Relaxed structures: CdSnPAs

Films of CdSnPAs with (11-20) faces were cut to different thicknesses. Each has the bulk's composition, and bare surfaces. Indices refer to the conventional cell of the ordered crystal (R3m). The in-plane lattice was held at the bulk's, and all atoms relaxed.

The (11-20) surface of CdSnPAs (R3m), 6.4 Å film, relaxed in PBEsol (VASP):
12
Lattice="7.294 0.0001 0 -2.4732 6.9282 0 0 0 17.2473" pbc="T T F"
As 1.179 4.265 6.109
P 6.093 0.892 6.442
Cd 1.332 6.751 6.893
Sn -1.02 3.331 6.952
Sn 7.225 0.167 8.624
As 2.36 1.064 8.624
Cd 2.012 3.679 8.624
P 4.602 4.449 8.624
Sn -1.02 3.331 10.295
Cd 1.332 6.751 10.355
P 6.093 0.892 10.805
As 1.179 4.265 11.138
